Crystal record: FeGa2O4 (P-3m1)

FeGa2O4 was built from CrGa2S4 (P-3m1) by replacing S by O, then replacing Cr by Fe.

Method
Structure relaxed by rVV10 in our DFT code. Also run on that structure: the hybrid HSE06 (our DFT code) and LDA+U (VASP; U = 3.5 eV on Cr d, U = 4.5 eV on Mn d, U = 5.3 eV on Fe d, U = 6.2 eV on Ni d).

Computing times, on virtual CPUs of a shared AMD EPYC server
Method | k-points | One run
rVV10 (our DFT code) | 13×13×4 | 54 s on 1 CPU
LDA+U (VASP) | 13×13×4 | not given
r2SCAN+rVV10 (our DFT code) | 13×13×4 | 42 s on 1 CPU
TASK (VASP) | 13×13×4 | not given
HSE06 (our DFT code) | 11×11×3 | 56 s on 6 CPUs
PBEsol+DMFT (w2dynamics) | 18×18×6 | not given
One run is the wall time to compute the 7-atom cell from scratch, at fixed geometry with those k-points, plus any analysis of its bands, orbitals and charges, which differs between methods. DMFT's k-points and times are for primitive cells, which can have fewer atoms, and one run covers its bands and all the iterations of its loop.

HSE06 tends to make a metal's bands too wide and its moments too large, so a GGA is often nearer to measurement. The density of states is a broadened average over interpolated bands, and can be 20% or more from the value at the Fermi level itself. Bulk FeGa2O4 was computed with parallel spins. At its relaxed geometry under rVV10, the lower of two antiparallel starts ends within 15 meV per magnetic atom, so the true order is left open. The geometry comes from the rVV10 functional, which tends to make lattice constants too large, by up to about 3%.

Structure
The crystal is trigonal, P-3m1 (No. 164), with a = 3.186 Å, c = 9.383 Å. Its sites are O 2d (1/3, 2/3, 0.116), 2d (2/3, 1/3, 0.375); Fe 1a (0, 0, 0); Ga 2d (1/3, 2/3, 0.313).

Properties
Formation energy (eV/atom): rVV10 gives −1.647
Spin moment per atom (μB): rVV10 gives 0.60, HSE06 gives 0.59, LDA+U gives 0.58
Volume per atom (Å³): rVV10 gives 11.78
Bulk modulus (GPa): rVV10 gives 97
Density of states at E_F (states/eV per atom): rVV10 gives 0.35, HSE06 gives 0.17, LDA+U gives 0.23

It has no band gap in rVV10, and the states at the Fermi level are mainly Fe d. It has none in HSE06 either. The hybrid HSE06 in the program VASP has no result, as it failed a test of convergence. Dynamical mean-field theory (PBEsol+DMFT in w2dynamics; U = 7.2 eV and J = 0.82 eV on Fe d; a static U of 8 eV on O p) describes the paramagnet at 600 K. Such results depend on U and J, and some true Mott insulators stay metals. The paramagnet is a bad metal with frozen moments, and no quasiparticles at the Fermi level. It has unscreened d moments of up to 3.9 μB.

Experiment
A sample of this composition has been made, with a cell that fits Fd-3m (quoted by Mia et al., 2021).

Stability
At 0 K, rVV10 finds no imaginary vibration at the zone centre.